Relaxed structures from a DFT study of interstitial Ti in BN (F-43m)

They can include metastable forms and reference structures, such as a clean host or a free molecule. Learned potentials proposed many of the starting structures, and made any amorphous part.

A periodic cell (B140N140Ti, charge -1, net moment 1 μB), relaxed in r2SCAN:
281
Lattice="0 -10.829 -7.2194 10.829 7.2194 0 7.2194 0 10.829" pbc="T T T"
N 0.902 -9.932 -6.323
N 2.704 -8.135 -6.332
N 9.935 -4.513 -6.326
B 3.615 -9.003 -5.402
B 1.792 -7.25 -5.442
B 5.42 -7.213 -5.415
B 7.223 -5.41 -5.413
B 9.025 -3.615 -5.417
B 10.822 -1.817 -5.424
N 2.686 -6.369 -4.557
N 4.522 -4.577 -4.572
N 2.707 -9.904 -4.497
N 0.888 -8.139 -4.523
N 4.514 -8.106 -4.504
N 6.322 -6.312 -4.511
N 8.125 -4.512 -4.511
N 6.304 -2.716 -4.481
N 9.923 -2.717 -4.514
B 3.438 -3.854 -3.887
B 1.74 -5.5 -3.672
B 1.797 -9.02 -3.607
B 3.6 -7.218 -3.618
B 7.223 -7.208 -3.61
B 5.416 -5.413 -3.605
B 9.031 -5.41 -3.612
B 7.216 -3.615 -3.595
B 10.829 -3.612 -3.611
B 9.014 -1.818 -3.606
B 10.799 -0.032 -3.62
B 5.443 -1.787 -3.512
N 2.604 -4.675 -2.808
N 2.697 -8.116 -2.706
N 6.315 -8.106 -2.708
N 4.505 -6.311 -2.71
N 8.132 -6.315 -2.708
N 6.336 -4.525 -2.694
N 9.931 -4.512 -2.705
N 8.124 -2.712 -2.693
N 11.727 -2.707 -2.704
N 6.369 -0.852 -2.677
N 9.909 -0.921 -2.706
N 8.129 0.908 -2.705
N 11.682 0.851 -2.725
Ti 2.841 -2.66 -2.575
N 4.792 -2.558 -2.416
B 1.525 -3.849 -1.98
B 3.601 -9.013 -1.805
B 5.41 -7.207 -1.805
B 3.596 -5.419 -1.812
B 7.23 -5.419 -1.8
B 10.833 -5.414 -1.806
B 9.027 -3.614 -1.796
B 12.631 -3.607 -1.806
B 7.245 -1.799 -1.767
B 10.822 -1.81 -1.801
B 9.018 -0.008 -1.798
B 12.615 -0.005 -1.809
B 5.469 0.059 -1.772
B 7.239 1.824 -1.799
B 10.784 1.763 -1.812
B 5.502 -3.609 -1.732
B 4.068 -1.871 -1.344
N 4.499 -8.108 -0.905
N 8.117 -8.109 -0.911
N 2.694 -6.315 -0.904
N 6.318 -6.316 -0.899
N 9.934 -6.318 -0.903
N 4.525 -4.518 -0.884
N 8.139 -4.521 -0.888
N 11.733 -4.511 -0.901
N 9.929 -2.71 -0.892
N 13.53 -2.702 -0.903
N 0.928 -0.917 -0.925
N 8.139 -0.897 -0.878
N 11.724 -0.907 -0.898
N 6.363 0.948 -0.883
N 9.908 0.884 -0.898
N 11.671 2.649 -0.893
N 8.135 2.722 -0.9
N 9.923 4.514 -0.905
N 6.416 -2.711 -0.807
N 4.659 -0.733 -0.756
N 2.992 -2.554 -0.623
B 5.398 -9.008 -0.005
B 3.6 -7.212 0.001
B 7.214 -7.216 -0.003
B 5.416 -5.416 0.007
B 9.032 -5.422 0.003
B 12.635 -5.415 -0.002
B 7.267 -3.613 0.047
B 10.831 -3.613 0.005
B 14.433 -3.604 -0.004
B 1.898 -1.779 0.026
B 9.038 -1.805 0.021
B 12.629 -1.804 0.003
B 7.249 0.021 0.023
B 10.828 -0.002 0.007
B 3.641 0.063 0.048
B 5.433 1.828 0.011
B 9.032 1.814 0.005
B 12.633 1.806 0.003
B 7.229 3.621 0.001
B 10.837 3.615 -0.004
B 9.029 5.417 -0.004
B 3.675 -3.606 0.088
B 5.512 -1.783 0.099
N 6.299 -8.111 0.899
N 4.506 -6.32 0.908
N 8.123 -6.325 0.9
N 11.736 -6.32 0.899
N 2.714 -4.523 0.921
N 6.333 -4.522 0.922
N 9.935 -4.519 0.908
N 13.536 -4.511 0.899
N 8.158 -2.709 0.942
N 11.733 -2.71 0.907
N 15.333 -2.701 0.898
N 9.936 -0.901 0.917
N 13.53 -0.902 0.904
N 8.14 0.92 0.917
N 11.732 0.901 0.907
N 4.531 0.952 0.941
N 6.331 2.724 0.909
N 9.933 2.718 0.905
N 8.127 4.521 0.902
N 11.76 4.515 0.888
N 4.598 -2.705 1
N 6.377 -0.874 0.965
N 2.732 -0.843 0.953
B 7.201 -9.014 1.794
B 5.403 -7.22 1.805
B 9.023 -7.231 1.796
B 7.22 -5.426 1.807
B 10.833 -5.424 1.802
B 5.448 -3.611 1.846
B 9.039 -3.618 1.822
B 12.635 -3.613 1.806
B 16.238 -3.606 1.798
B 3.637 -1.788 1.829
B 7.254 -1.797 1.841
B 10.835 -1.807 1.815
B 14.433 -1.805 1.805
B 1.817 0.02 1.818
B 5.432 0.027 1.83
B 9.038 0.011 1.816
B 12.631 -0.002 1.81
B 7.23 1.823 1.811
B 10.836 1.813 1.806
B 14.436 1.798 1.814
B 9.032 3.621 1.802
B 12.645 3.612 1.799
B 10.846 5.417 1.79
N 6.312 -9.93 2.701
N 8.115 -8.127 2.699
N 6.309 -6.328 2.706
N 9.927 -6.333 2.693
N 4.513 -4.522 2.717
N 8.122 -4.526 2.705
N 11.735 -4.52 2.704
N 15.341 -4.511 2.702
N 6.336 -2.705 2.728
N 9.935 -2.711 2.718
N 13.536 -2.711 2.707
N 4.52 -0.879 2.722
N 8.141 -0.889 2.725
N 11.733 -0.905 2.713
N 15.333 -0.91 2.709
N 6.326 0.927 2.719
N 9.936 0.913 2.71
N 13.534 0.893 2.716
N 8.13 2.724 2.706
N 11.736 2.711 2.708
N 9.937 4.522 2.699
N 13.541 4.519 2.708
N 11.736 6.323 2.706
B 9.024 -9.036 3.596
B 7.21 -7.233 3.6
B 10.83 -7.237 3.592
B 5.402 -5.427 3.608
B 9.019 -5.437 3.591
B 12.638 -5.42 3.603
B 7.21 -3.618 3.601
B 10.829 -3.623 3.607
B 14.438 -3.614 3.61
B 5.41 -1.795 3.605
B 9.026 -1.803 3.614
B 12.633 -1.813 3.616
B 16.237 -1.815 3.61
B 3.609 0.017 3.615
B 7.221 0.018 3.608
B 10.833 0.004 3.613
B 14.43 -0.012 3.618
B 5.415 1.823 3.614
B 9.03 1.823 3.601
B 12.634 1.801 3.612
B 10.835 3.619 3.601
B 14.434 3.608 3.604
B 12.636 5.42 3.605
N 8.108 -6.337 4.493
N 11.733 -6.341 4.485
N 6.297 -4.525 4.498
N 9.913 -4.542 4.478
N 13.538 -4.514 4.51
N 4.497 -2.703 4.498
N 8.089 -2.712 4.479
N 11.735 -2.718 4.51
N 15.334 -2.715 4.516
N 6.295 -0.886 4.492
N 9.926 -0.893 4.508
N 13.528 -0.915 4.524
N 17.137 -0.915 4.506
N 4.506 0.92 4.513
N 8.117 0.929 4.496
N 11.732 0.901 4.516
N 15.33 0.889 4.513
N 9.932 2.724 4.498
N 13.532 2.705 4.51
N 11.735 4.517 4.509
N 13.534 6.325 4.51
B 10.822 -5.464 5.367
B 7.192 -5.437 5.39
B 5.387 -3.615 5.39
B 8.97 -3.633 5.356
B 12.633 -3.615 5.422
B 7.171 -1.801 5.367
B 10.829 -1.818 5.402
B 14.425 -1.816 5.433
B 5.4 0.016 5.406
B 9.017 0.037 5.38
B 12.622 -0.017 5.434
B 16.23 -0.017 5.412
B 7.213 1.824 5.409
B 10.827 1.821 5.4
B 14.427 1.796 5.413
B 9.029 3.616 5.409
B 12.635 3.611 5.411
B 14.433 5.419 5.407
N 9.858 -2.743 6.175
N 8.036 -0.855 6.23
N 8.073 -4.544 6.269
N 6.271 -2.709 6.271
N 11.716 -0.922 6.347
N 15.334 -0.912 6.323
N 6.293 0.926 6.305
N 9.92 0.944 6.275
N 13.532 0.897 6.321
N 17.125 0.883 6.305
N 11.736 2.711 6.312
N 15.327 2.701 6.306
N 13.536 4.516 6.312
N 15.331 6.327 6.308
B 8.898 -1.657 7.087
B 7.157 -3.628 7.158
B 7.181 0.037 7.205
B 10.798 0.024 7.204
B 14.45 0.009 7.234
B 9.015 1.818 7.205
B 12.634 1.803 7.221
B 16.228 1.795 7.21
B 10.833 3.605 7.216
B 14.436 3.61 7.212
B 16.231 5.418 7.202
N 7.978 -2.74 8.048
N 9.778 -0.729 7.968
N 6.302 -0.892 8.107
N 8.079 0.943 8.107
N 11.739 0.908 8.126
N 9.927 2.705 8.114
N 13.543 2.712 8.119
N 17.113 2.688 8.103
N 15.338 4.516 8.113
B 7.203 -1.813 9.014
B 9.009 0.024 8.985
B 10.834 1.797 9.018
B 12.639 3.608 9.02
B 16.242 3.611 9.016
B 14.441 5.416 9.019
N 9.934 0.906 9.922
N 11.74 2.705 9.919
N 13.543 4.513 9.922
B 7.235 -0.013 10.812

A periodic cell (B140N140Ti, charge +1, net moment 1 μB), relaxed in r2SCAN with forces of up to 0.19 eV/Å left:
281
Lattice="0 -10.829 -7.2194 10.829 7.2194 0 7.2194 0 10.829" pbc="T T T"
N 0.9 -9.932 -6.323
N 2.704 -8.138 -6.332
N 9.929 -4.512 -6.322
B 3.612 -9.003 -5.396
B 1.784 -7.262 -5.447
B 5.42 -7.214 -5.41
B 7.223 -5.407 -5.409
B 9.021 -3.611 -5.414
B 10.816 -1.821 -5.424
N 2.679 -6.377 -4.56
N 4.518 -4.579 -4.568
N 2.706 -9.906 -4.495
N 0.882 -8.144 -4.525
N 4.513 -8.107 -4.501
N 6.319 -6.309 -4.505
N 8.121 -4.508 -4.507
N 6.304 -2.709 -4.484
N 9.917 -2.714 -4.512
B 3.435 -3.915 -3.887
B 1.715 -5.534 -3.696
B 1.793 -9.025 -3.607
B 3.597 -7.231 -3.615
B 7.226 -7.208 -3.605
B 5.419 -5.423 -3.598
B 9.028 -5.408 -3.608
B 7.219 -3.608 -3.597
B 10.824 -3.61 -3.608
B 9.013 -1.815 -3.608
B 10.792 -0.04 -3.627
B 5.462 -1.759 -3.544
N 2.588 -4.686 -2.824
N 2.695 -8.121 -2.706
N 6.317 -8.107 -2.703
N 4.502 -6.316 -2.708
N 8.126 -6.309 -2.703
N 6.321 -4.508 -2.694
N 9.927 -4.51 -2.702
N 8.121 -2.709 -2.694
N 11.724 -2.707 -2.704
N 9.908 -0.92 -2.707
N 6.373 -0.85 -2.681
N 11.678 0.845 -2.73
N 8.131 0.911 -2.708
Ti 2.849 -2.709 -2.567
N 4.752 -2.522 -2.445
B 1.526 -3.909 -1.98
B 3.602 -9.019 -1.802
B 5.413 -7.217 -1.799
B 9.029 -7.211 -1.806
B 3.606 -5.45 -1.801
B 7.227 -5.414 -1.794
B 10.831 -5.412 -1.803
B 9.028 -3.612 -1.795
B 12.629 -3.606 -1.803
B 7.254 -1.792 -1.774
B 10.821 -1.811 -1.802
B 9.018 -0.007 -1.802
B 12.616 -0.017 -1.811
B 5.488 0.075 -1.783
B 10.769 1.748 -1.822
B 7.242 1.829 -1.802
B 5.496 -3.605 -1.734
B 4.081 -1.804 -1.331
N 4.504 -8.115 -0.902
N 8.119 -8.111 -0.907
N 2.695 -6.318 -0.905
N 6.316 -6.315 -0.899
N 9.932 -6.317 -0.9
N 4.51 -4.504 -0.896
N 8.135 -4.517 -0.888
N 11.732 -4.511 -0.9
N 9.929 -2.708 -0.892
N 13.532 -2.704 -0.902
N 0.922 -0.913 -0.917
N 8.139 -0.893 -0.88
N 11.724 -0.905 -0.9
N 9.91 0.887 -0.898
N 6.365 0.952 -0.883
N 11.673 2.648 -0.897
N 8.136 2.725 -0.901
N 9.926 4.516 -0.907
N 6.397 -2.704 -0.819
N 2.966 -2.516 -0.664
N 4.671 -0.722 -0.747
B 5.402 -9.015 0
B 3.606 -7.222 0.003
B 7.217 -7.218 0.001
B 5.419 -5.42 0.009
B 9.033 -5.421 0.006
B 12.635 -5.414 -0.002
B 7.263 -3.616 0.043
B 10.832 -3.613 0.005
B 14.433 -3.607 -0.002
B 1.868 -1.752 0.045
B 9.04 -1.804 0.018
B 12.63 -1.806 0.002
B 0.003 -0.006 -0.005
B 7.256 0.028 0.023
B 10.83 -0.003 0.006
B 5.436 1.837 0.014
B 9.03 1.819 0.006
B 12.638 1.799 0.007
B 7.229 3.624 0.003
B 10.827 3.624 0.002
B 9.023 5.421 0
B 3.671 -3.6 0.084
B 5.537 -1.791 0.126
B 3.634 0.077 0.069
N 6.306 -8.118 0.899
N 4.507 -6.317 0.902
N 8.123 -6.325 0.901
N 11.737 -6.319 0.902
N 2.713 -4.504 0.908
N 6.328 -4.519 0.917
N 9.934 -4.517 0.909
N 13.536 -4.512 0.901
N 8.151 -2.706 0.935
N 11.732 -2.707 0.906
N 15.334 -2.706 0.899
N 9.936 -0.898 0.914
N 13.532 -0.902 0.902
N 8.143 0.922 0.919
N 11.735 0.906 0.904
N 4.533 0.955 0.944
N 6.331 2.728 0.913
N 9.935 2.72 0.905
N 8.125 4.524 0.905
N 11.757 4.522 0.889
N 4.586 -2.699 0.984
N 6.378 -0.871 0.965
N 2.729 -0.84 0.956
B 7.206 -9.019 1.798
B 5.407 -7.224 1.802
B 9.023 -7.231 1.797
B 7.22 -5.429 1.805
B 10.832 -5.424 1.801
B 5.446 -3.614 1.843
B 9.038 -3.616 1.817
B 12.634 -3.612 1.803
B 16.235 -3.606 1.803
B 3.63 -1.78 1.839
B 7.258 -1.798 1.844
B 10.835 -1.805 1.811
B 14.434 -1.806 1.804
B 1.808 0.025 1.828
B 5.433 0.032 1.839
B 9.042 0.012 1.817
B 12.635 0.001 1.807
B 7.233 1.826 1.814
B 10.838 1.816 1.808
B 14.44 1.802 1.809
B 9.031 3.625 1.807
B 12.64 3.621 1.805
B 10.838 5.425 1.8
N 6.314 -9.932 2.702
N 8.117 -8.132 2.698
N 6.309 -6.33 2.701
N 9.926 -6.333 2.697
N 4.512 -4.518 2.712
N 8.121 -4.526 2.703
N 11.733 -4.519 2.705
N 15.339 -4.51 2.705
N 6.334 -2.706 2.726
N 9.936 -2.711 2.716
N 13.533 -2.709 2.706
N 4.523 -0.879 2.724
N 8.142 -0.889 2.726
N 11.735 -0.902 2.71
N 15.334 -0.908 2.705
N 6.329 0.928 2.723
N 9.937 0.915 2.711
N 13.534 0.902 2.707
N 8.131 2.725 2.71
N 11.738 2.716 2.706
N 9.936 4.523 2.704
N 13.541 4.522 2.708
N 11.733 6.325 2.711
B 9.021 -9.035 3.6
B 7.207 -7.239 3.596
B 10.828 -7.238 3.592
B 5.404 -5.429 3.602
B 9.011 -5.443 3.587
B 12.637 -5.417 3.603
B 7.211 -3.622 3.597
B 10.831 -3.621 3.602
B 14.436 -3.609 3.609
B 5.41 -1.797 3.608
B 9.032 -1.803 3.608
B 12.637 -1.806 3.608
B 16.235 -1.814 3.607
B 3.607 0.016 3.62
B 7.224 0.018 3.611
B 10.838 0.008 3.608
B 14.432 -0.006 3.608
B 5.416 1.821 3.62
B 9.033 1.826 3.606
B 12.636 1.807 3.61
B 10.836 3.622 3.608
B 14.435 3.612 3.606
B 12.635 5.423 3.611
N 8.105 -6.344 4.49
N 11.732 -6.34 4.49
N 6.298 -4.525 4.493
N 9.912 -4.543 4.481
N 13.536 -4.512 4.514
N 4.503 -2.705 4.501
N 8.098 -2.714 4.484
N 11.734 -2.716 4.51
N 15.332 -2.712 4.516
N 6.3 -0.889 4.496
N 9.931 -0.896 4.511
N 13.53 -0.908 4.516
N 17.134 -0.917 4.504
N 4.508 0.917 4.516
N 8.122 0.926 4.502
N 11.734 0.903 4.514
N 15.33 0.893 4.505
N 9.933 2.723 4.507
N 13.535 2.709 4.508
N 11.736 4.519 4.512
N 13.535 6.326 4.514
B 8.965 -3.649 5.342
B 10.812 -5.481 5.354
B 7.183 -5.447 5.377
B 5.39 -3.618 5.389
B 12.637 -3.607 5.412
B 7.171 -1.805 5.363
B 10.841 -1.808 5.392
B 14.429 -1.808 5.423
B 5.402 0.012 5.41
B 9.026 0.039 5.38
B 12.633 -0.004 5.421
B 16.228 -0.015 5.403
B 7.217 1.822 5.413
B 10.833 1.819 5.405
B 14.431 1.8 5.406
B 12.635 3.612 5.412
B 14.433 5.418 5.409
N 9.863 -2.74 6.202
N 8.048 -0.857 6.239
N 8.071 -4.551 6.265
N 6.282 -2.711 6.278
N 11.725 -0.918 6.337
N 15.335 -0.909 6.317
N 6.3 0.921 6.309
N 9.925 0.928 6.292
N 13.536 0.902 6.316
N 17.124 0.881 6.3
N 11.735 2.711 6.316
N 15.33 2.704 6.304
N 13.537 4.515 6.312
N 15.335 6.323 6.31
B 8.866 -1.703 7.056
B 7.146 -3.642 7.151
B 7.182 0.037 7.212
B 10.817 0.017 7.199
B 14.457 0.017 7.223
B 9.019 1.817 7.209
B 12.639 1.807 7.216
B 16.226 1.793 7.202
B 10.833 3.609 7.218
B 14.436 3.611 7.211
B 16.229 5.418 7.206
N 8.008 -2.734 8.049
N 9.828 -0.797 8.016
N 6.309 -0.896 8.112
N 8.097 0.924 8.111
N 11.739 0.905 8.127
N 9.929 2.702 8.117
N 13.543 2.713 8.12
N 17.118 2.691 8.101
N 15.341 4.515 8.114
B 7.196 -1.802 9.027
B 9.009 0.017 9.003
B 10.837 1.804 9.021
B 12.641 3.611 9.021
B 16.238 3.615 9.018
B 14.439 5.418 9.02
N 9.938 0.902 9.923
N 11.74 2.706 9.922
N 13.542 4.516 9.925

A periodic cell (B140N140Ti, charge +3, net moment 1 μB), relaxed in r2SCAN:
281
Lattice="0 -10.829 -7.2194 10.829 7.2194 0 7.2194 0 10.829" pbc="T T T"
B 10.805 -3.607 -7.19
N 0.905 -9.922 -6.318
N 2.708 -8.118 -6.318
N 9.915 -4.502 -6.305
B 3.608 -9.02 -5.409
B 1.8 -7.216 -5.408
B 5.412 -7.209 -5.404
B 7.216 -5.405 -5.408
B 9.022 -3.604 -5.403
B 10.832 -1.799 -5.407
N 2.708 -9.922 -4.514
N 0.902 -8.119 -4.51
N 4.508 -8.116 -4.513
N 2.704 -6.314 -4.51
N 6.313 -6.307 -4.508
N 4.506 -4.506 -4.506
N 8.114 -4.499 -4.505
N 6.303 -2.689 -4.5
N 9.929 -2.702 -4.509
B 1.805 -9.02 -3.607
B 3.604 -7.217 -3.607
B 7.209 -7.207 -3.613
B 1.798 -5.421 -3.607
B 5.409 -5.412 -3.603
B 9.021 -5.394 -3.611
B 3.602 -3.625 -3.602
B 7.218 -3.606 -3.597
B 10.834 -3.6 -3.608
B 5.429 -1.819 -3.553
B 9.035 -1.806 -3.6
B 10.831 -0.001 -3.605
N 2.707 -8.12 -2.706
N 6.307 -8.113 -2.713
N 4.507 -6.313 -2.705
N 8.111 -6.298 -2.71
N 2.7 -4.515 -2.701
N 6.311 -4.505 -2.702
N 9.927 -4.504 -2.707
N 4.503 -2.709 -2.698
N 8.122 -2.704 -2.702
N 11.734 -2.703 -2.706
N 6.322 -0.892 -2.695
N 9.929 -0.901 -2.702
N 8.128 0.904 -2.696
N 11.729 0.901 -2.703
B 3.607 -9.021 -1.806
B 5.403 -7.213 -1.805
B 9.006 -7.164 -1.822
B 3.606 -5.419 -1.799
B 7.211 -5.401 -1.802
B 10.834 -5.393 -1.811
B 1.79 -3.638 -1.788
B 5.417 -3.619 -1.791
B 9.027 -3.605 -1.802
B 12.638 -3.601 -1.807
B 7.233 -1.813 -1.788
B 10.833 -1.804 -1.803
B 9.034 -0.004 -1.794
B 12.633 -0.001 -1.803
B 7.25 1.819 -1.785
B 10.825 1.796 -1.8
B 3.596 -1.887 -1.74
B 5.5 0.011 -1.729
N 4.512 -8.12 -0.901
N 8.1 -8.094 -0.922
N 2.705 -6.319 -0.898
N 6.31 -6.31 -0.902
N 9.926 -6.305 -0.906
N 4.509 -4.516 -0.895
N 8.121 -4.511 -0.901
N 11.734 -4.506 -0.905
N 2.701 -2.756 -0.851
N 6.317 -2.71 -0.899
N 9.929 -2.708 -0.902
N 13.537 -2.703 -0.902
N 4.513 -0.902 -0.899
N 8.127 -0.904 -0.895
N 11.732 -0.902 -0.9
N 9.927 0.9 -0.894
N 8.132 2.716 -0.892
N 11.724 2.696 -0.892
N 9.918 4.509 -0.892
N 0.851 -0.925 -0.848
N 6.369 0.91 -0.849
B 5.407 -9.022 -0.003
B 3.609 -7.219 0
B 7.195 -7.193 0.002
B 5.411 -5.412 0.003
B 9.022 -5.403 -0.001
B 12.642 -5.397 -0.005
B 3.609 -3.634 0.026
B 7.22 -3.613 0.003
B 10.83 -3.607 -0.004
B 14.439 -3.603 -0.005
B 1.801 -1.83 0.036
B 5.422 -1.816 0.011
B 9.026 -1.812 -0.001
B 12.634 -1.803 -0.003
B 3.625 -0.014 0.021
B 7.244 -0.002 0.027
B 10.829 -0.005 -0.001
B 5.443 1.815 0.038
B 9.031 1.806 0.007
B 12.634 1.797 0.005
B 7.226 3.621 0.007
B 10.827 3.605 0.007
B 9.018 5.422 0.006
N 6.324 -8.124 0.899
N 4.513 -6.32 0.906
N 8.125 -6.32 0.901
N 11.738 -6.308 0.902
N 2.708 -4.527 0.919
N 6.317 -4.516 0.903
N 9.926 -4.514 0.899
N 13.54 -4.505 0.902
N 4.514 -2.712 0.908
N 8.119 -2.713 0.899
N 11.732 -2.708 0.901
N 15.343 -2.703 0.902
N 2.708 -0.905 0.906
N 6.316 -0.906 0.903
N 9.925 -0.907 0.904
N 13.536 -0.9 0.907
N 4.513 0.906 0.902
N 8.133 0.904 0.917
N 11.73 0.899 0.909
N 6.323 2.721 0.915
N 9.928 2.71 0.911
N 8.119 4.523 0.907
N 11.727 4.506 0.919
B 7.208 -9.008 1.822
B 5.417 -7.216 1.804
B 9.01 -7.2 1.824
B 3.618 -5.416 1.805
B 7.216 -5.412 1.806
B 10.829 -5.407 1.802
B 5.417 -3.612 1.805
B 9.017 -3.619 1.794
B 12.633 -3.608 1.801
B 16.241 -3.603 1.803
B 3.614 -1.807 1.809
B 7.21 -1.816 1.796
B 10.822 -1.82 1.788
B 14.439 -1.802 1.802
B 1.808 0.006 1.81
B 5.409 -0.003 1.802
B 9.016 -0.009 1.794
B 12.634 0 1.796
B 7.216 1.81 1.804
B 10.833 1.807 1.797
B 9.022 3.623 1.8
B 12.642 3.611 1.807
B 10.827 5.43 1.806
N 6.322 -9.922 2.706
N 8.129 -8.125 2.702
N 6.32 -6.319 2.705
N 9.928 -6.317 2.705
N 4.515 -4.514 2.708
N 8.118 -4.518 2.703
N 11.73 -4.513 2.704
N 15.344 -4.5 2.71
N 6.313 -2.712 2.704
N 9.918 -2.72 2.694
N 13.534 -2.703 2.709
N 4.51 -0.902 2.704
N 8.108 -0.911 2.693
N 11.729 -0.907 2.703
N 15.348 -0.899 2.704
N 6.3 0.906 2.691
N 9.921 0.905 2.704
N 13.534 0.901 2.72
N 8.115 2.719 2.7
N 11.734 2.707 2.717
N 9.924 4.537 2.695
N 13.539 4.513 2.708
N 11.735 6.326 2.706
B 10.784 -0.043 3.528
B 9.016 -9.012 3.624
B 7.216 -7.214 3.616
B 10.831 -7.186 3.643
B 5.423 -5.412 3.606
B 9.015 -5.415 3.609
B 12.635 -5.402 3.617
B 7.209 -3.62 3.601
B 10.818 -3.627 3.593
B 14.439 -3.604 3.614
B 5.409 -1.807 3.602
B 8.988 -1.843 3.568
B 12.63 -1.818 3.599
B 16.246 -1.798 3.614
B 3.61 0.005 3.607
B 7.179 -0.006 3.57
B 14.469 0.005 3.596
B 5.402 1.809 3.603
B 8.997 1.819 3.573
B 12.688 1.856 3.573
B 14.453 3.622 3.601
B 10.832 3.664 3.575
B 12.643 5.432 3.604
N 8.12 -6.32 4.51
N 11.731 -6.298 4.527
N 6.316 -4.516 4.509
N 9.919 -4.516 4.508
N 13.534 -4.5 4.519
N 4.513 -2.705 4.508
N 8.109 -2.72 4.502
N 11.721 -2.718 4.501
N 15.345 -2.703 4.518
N 6.308 -0.906 4.502
N 9.89 -0.93 4.469
N 13.568 -0.91 4.5
N 17.149 -0.901 4.513
N 4.511 0.906 4.508
N 8.066 0.906 4.454
N 11.707 0.885 4.529
N 15.351 0.905 4.51
N 13.542 2.712 4.514
N 9.907 2.784 4.452
N 11.738 4.53 4.504
N 13.54 6.325 4.508
B 8.899 -0.029 5.293
B 10.791 2.028 5.332
B 7.216 -5.42 5.414
B 10.823 -5.41 5.423
B 5.418 -3.608 5.407
B 9.003 -3.633 5.404
B 12.629 -3.612 5.422
B 10.783 -1.888 5.368
B 7.198 -1.823 5.396
B 14.464 -1.818 5.428
B 5.405 0.001 5.404
B 12.832 -0.027 5.41
B 16.255 0 5.419
B 7.183 1.809 5.389
B 14.476 1.823 5.407
B 12.656 3.651 5.4
B 14.444 5.428 5.407
B 11.103 0.292 5.749
N 9.817 0.99 6.025
N 8.112 -4.52 6.316
N 6.312 -2.71 6.311
N 9.91 -2.725 6.314
N 8.115 -0.907 6.302
N 11.707 -0.919 6.258
N 15.349 -0.903 6.324
N 6.317 0.904 6.31
N 13.573 0.909 6.324
N 17.145 0.9 6.318
N 11.73 2.74 6.308
N 15.35 2.715 6.315
N 13.545 4.526 6.312
N 15.344 6.323 6.313
B 7.194 -3.635 7.219
B 8.967 -1.885 7.225
B 7.202 -0.013 7.198
B 14.475 -0.004 7.242
B 16.248 1.802 7.222
B 8.921 1.913 7.219
B 12.716 1.868 7.236
B 14.469 3.642 7.218
B 10.842 3.652 7.213
B 16.245 5.421 7.213
Ti 10.49 0.366 7.674
N 8.076 -2.752 8.125
N 6.322 -0.898 8.119
N 8.154 0.879 8.097
N 9.955 2.69 8.102
N 17.134 2.696 8.125
N 13.587 2.76 8.121
N 15.356 4.531 8.123
N 9.761 -1.147 8.29
N 11.988 1.078 8.301
B 7.189 -1.829 9.031
B 16.245 3.612 9.029
B 12.664 3.65 9.032
B 14.447 5.431 9.025
B 8.933 -0.09 9.125
B 10.909 1.912 9.141
N 9.95 0.886 9.917
N 13.547 4.532 9.934
N 11.76 2.767 9.982

A periodic cell (B64N64Ti, charge +2), relaxed in r2SCAN:
129
Lattice="-7.2194 0 7.2194 0 7.2194 7.2194 -7.2194 7.2194 0" pbc="T T T"
B -3.569 3.57 0.148
B -5.442 5.443 0.148
N -2.699 2.7 2.691
N -4.505 4.506 2.699
N -6.311 6.312 2.691
N -8.115 8.116 2.675
B -3.568 0.052 3.536
B -0.051 3.568 3.536
B -8.959 5.443 3.536
B -5.443 8.96 3.536
B -5.407 1.802 3.605
B -1.802 1.803 3.576
B -7.209 3.605 3.605
B -3.602 3.604 3.598
B -5.408 5.409 3.598
B -1.802 5.407 3.605
B -7.209 7.21 3.576
B -3.604 7.21 3.605
N -4.504 2.701 4.499
N -6.31 4.508 4.499
N -2.7 4.505 4.499
N -8.095 6.326 4.484
N -4.507 6.311 4.499
N -9.904 8.135 4.484
N -6.325 8.096 4.484
N -8.134 9.905 4.484
B -10.434 5.798 5.173
B -5.797 10.434 5.173
B -5.406 0.024 5.418
B -3.599 1.811 5.398
B -8.987 3.605 5.419
B -5.407 3.605 5.401
B -1.81 3.601 5.398
B -7.201 5.412 5.398
B -3.604 5.408 5.401
B -0.023 5.407 5.418
B -5.41 7.202 5.399
B -8.962 7.269 5.396
B -7.268 8.963 5.396
B -3.604 8.988 5.418
N -6.31 2.702 6.3
N -8.111 4.513 6.303
N -4.505 4.506 6.301
N -6.311 6.311 6.303
N -2.701 6.311 6.3
N -9.844 6.387 6.332
N -11.718 8.12 6.303
N -8.115 8.116 6.311
N -4.511 8.113 6.303
N -6.386 9.845 6.332
N -9.919 9.92 6.303
N -8.119 11.719 6.303
B -5.412 1.8 7.202
B -7.211 3.6 7.202
B -3.604 3.605 7.199
B -8.992 5.406 7.229
B -5.406 5.408 7.199
B -1.799 5.413 7.201
B -10.825 7.239 7.229
B -7.206 7.208 7.215
B -3.599 7.212 7.201
B -9.023 9.024 7.215
B -5.405 8.993 7.229
B -7.239 10.826 7.229
N -8.118 2.701 8.096
N -6.313 4.505 8.101
N -8.108 6.313 8.117
N -4.504 6.314 8.101
N -13.529 8.112 8.097
N -9.918 8.123 8.117
N -6.312 8.109 8.117
N -2.701 8.119 8.096
N -11.725 9.918 8.1
N -8.122 9.918 8.117
N -9.917 11.726 8.101
N -8.112 13.531 8.097
N -9.873 4.512 8.162
N -11.718 6.358 8.161
N -4.511 9.873 8.162
N -6.357 11.72 8.161
B -7.225 1.787 8.982
B -9.005 3.603 9.024
B -5.425 3.587 8.975
B -10.81 5.421 9.044
B -7.222 5.402 8.999
B -3.585 5.426 8.976
B -12.627 7.226 9.024
B -9.016 7.215 9.025
B -5.401 7.223 8.999
B -1.786 7.226 8.982
B -10.829 9.008 8.999
B -7.214 9.017 9.025
B -3.602 9.006 9.023
B -9.007 10.83 8.999
B -5.42 10.811 9.044
B -7.225 12.629 9.023
N -8.119 4.503 9.907
N -9.913 6.318 9.931
N -6.32 6.321 9.899
N -11.728 8.112 9.907
N -8.115 8.116 9.925
N -4.502 8.12 9.907
N -13.545 9.905 9.878
N -9.91 9.911 9.899
N -6.317 9.914 9.931
N -11.724 11.725 9.881
N -8.11 11.729 9.907
N -9.904 13.546 9.879
B -5.439 5.441 10.696
B -10.791 10.79 10.696
B -7.22 7.221 10.831
B -9.01 9.012 10.831
N -8.112 6.308 11.724
N -9.922 8.118 11.724
N -6.307 8.113 11.725
N -11.767 9.839 11.667
N -8.118 9.924 11.725
N -13.611 11.683 11.666
N -9.838 11.768 11.667
N -11.683 13.612 11.666
Ti -11.724 11.725 12.395
B -9.018 7.213 12.628
B -7.212 9.019 12.628
N -8.115 8.116 13.52
N -9.946 9.946 13.518
N -13.504 13.505 13.518
N -11.725 11.726 14.044
B -7.212 7.213 14.425
B -9.018 9.019 14.425
